CdMg2CuO4 (Pm)

CdMg2CuO4 was built from CdZn3O4 (Pm; itself made from ZnO by substitution) by replacing 66.7% of the Zn by Mg in an ordered pattern, then replacing Zn by Cu.

Structure relaxed by PBEsol in the program VASP. Also run on that structure: r2SCAN (VASP). Relaxed separately: the machine-learned potential PET-OMat-S.

Computing times, on virtual CPUs of a shared server
Method | k-points | Work | Runs | Total CPU time
PBEsol (VASP) | 7×12×7 | 3 cells of 8 atoms, relaxed | 26 | 2.3 h
r2SCAN (VASP) | 7×12×7 | 3 cells of 8 atoms, fixed geometry | 4 | 4.9 h
PET-OMat-S | n/a | 3 cells of 8 atoms, relaxed, some with phonons and elastic constants | 197 | 2 min
This crystal was computed as one of a series. A total includes any relaxation, mostly from another method's geometry, and further runs for band edges, spin states, other properties or references, whose cells and meshes can differ.

PBEsol often misses the gap of magnetic compounds like this one. The density of states is a broadened average over interpolated bands, and can be 20% or more from the value at the Fermi level itself. The spins were started parallel, and another order may lie lower.

The crystal is monoclinic (Pm). Its primitive cell in fractional coordinates:
a, b, c = 5.155, 3.339, 5.911 Å; α, β, γ = 90°, 91.05°, 90°
O 0.1201 0.5 0.8623
O 0.6198 0.5 0.1681
O 0.1332 0 0.3095
O 0.5733 0 0.6691
Mg 0.4977 0.5 0.8389
Mg 0.0107 0.5 0.1708
Cu 0.5208 0 0.3271
Cd 0.0031 0 0.6543

Property | Method and value
Formation energy (eV/atom) | PBEsol gives −1.655
Spin moment per atom (μB) | PBEsol gives 0.12, r2SCAN gives 0.12
Volume per atom (Å³) | PBEsol gives 12.72, PET-OMat-S gives 13.23
Bulk modulus (GPa) | PET-OMat-S gives 104
Density of states at E_F (states/eV per atom) | PBEsol gives 0.38, r2SCAN gives 0.25

It has no band gap in PBEsol, and the states at the Fermi level are mainly Cu d and O p.

At 0 K, PET-OMat-S finds no imaginary vibration in a supercell of 32 atoms.